Relaxed structures: InSe

Biaxial strain was applied to a sheet of InSe in its plane. Positive strain is tensile. Only the atoms relaxed in the strained cells.

A sheet of InSe, relaxed in PBE (GPAW):
4
Lattice="4.0689 0 0 -2.0344 3.5237 0 0 0 18.3632" pbc="T T F"
Se 0 2.349 6.495
In 0 0 7.774
In 0 0 10.59
Se 0 2.349 11.869

A sheet of InSe, -0.5% biaxial strain in its plane, relaxed in PBE (GPAW):
4
Lattice="4.0485 0 0 -2.0242 3.5061 0 0 0 18.3632" pbc="T T F"
Se 0 2.337 6.484
In 0 0 7.775
In 0 0 10.589
Se 0 2.337 11.88

A sheet of InSe, +0.5% biaxial strain in its plane, relaxed in PBE (GPAW):
4
Lattice="4.0892 0 0 -2.0446 3.5413 0 0 0 18.3632" pbc="T T F"
Se 0 2.361 6.505
In 0 0 7.774
In 0 0 10.591
Se 0 2.361 11.859

A sheet of InSe, +1% biaxial strain in its plane, relaxed in PBE (GPAW):
4
Lattice="4.1095 0 0 -2.0548 3.5589 0 0 0 18.3632" pbc="T T F"
Se 0 2.373 6.515
In 0 0 7.773
In 0 0 10.591
Se 0 2.373 11.849
